Relaxed structures: PdNi3

In PdNi3, every Ni atom was replaced by Co, Cu or Pt. Each began in the structure of PdNi3, and the atoms and the lattice relaxed within its symmetry.

PdCu3 (Pmmm), relaxed in PBEsol (VASP):
{"group": "Pmmm", "cell": {"a": 2.681, "b": 3.455, "c": 5.278}, "sites": [["Cu", "1h", 0.5, 0.5, 0.5], ["Cu", "2q", 0, 0, 0.2627], ["Pd", "1f", 0.5, 0.5, 0]]}

PdCu3 (Pmmm), held on the lattice of PdNi3, relaxed in PBEsol (VASP):
{"group": "Pmmm", "cell": {"a": 2.575, "b": 3.488, "c": 5.137}, "sites": [["Cu", "1h", 0.5, 0.5, 0.5], ["Cu", "2q", 0, 0, 0.2624], ["Pd", "1f", 0.5, 0.5, 0]]}
